Relaxed structures: Ba2SrZr2Nb2O12

In Ba2SrZr2Nb2O12, every Ba atom was replaced by Ca or Pb. Each began in the structure of Ba2SrZr2Nb2O12, and the atoms and the lattice relaxed within its symmetry.

SrPb2Zr2Nb2O12 (R-3m), held on the lattice of Ba2SrZr2Nb2O12, relaxed in PBEsol (VASP):
{"group": "R-3m", "cell": {"a": 5.791, "c": 27.948}, "sites": [["Nb", "6c", 0, 0, 0.1289], ["O", "9d", 0, 0.5, 0.5], ["O", "9e", 0, 0.5, 0], ["O", "18h", 0.0245, 0.5123, 0.7496], ["Pb", "6c", 0, 0, 0.2582], ["Sr", "3a", 0, 0, 0], ["Zr", "6c", 0, 0, 0.381]]}
